Relaxed structures: MoReS2Se2

In MoReS2Se2, every Mo atom was replaced by Sn, Hf or W. Each began in the structure of MoReS2Se2, and the atoms and the lattice relaxed within its symmetry.

MoReS2Se2 (P-6m2), spin-polarized, unstable to distortion according to a learned potential, relaxed in PBE+D3(BJ) (GPAW):
{"group": "P-6m2", "cell": {"a": 3.254, "c": 12.155}, "sites": [["Mo", "1e", "2/3", "1/3", 0], ["Re", "1d", "1/3", "2/3", 0.5], ["S", "2i", "2/3", "1/3", 0.3783], ["Se", "2h", "1/3", "2/3", 0.1384]]}

HfReS2Se2 (P-6m2), held on the lattice of MoReS2Se2, spin-polarized, relaxed in PBE+D3(BJ) (GPAW):
{"group": "P-6m2", "cell": {"a": 3.254, "c": 12.154}, "sites": [["Hf", "1e", "2/3", "1/3", 0], ["Re", "1d", "1/3", "2/3", 0.5], ["S", "2i", "2/3", "1/3", 0.3782], ["Se", "2h", "1/3", "2/3", 0.1494]]}
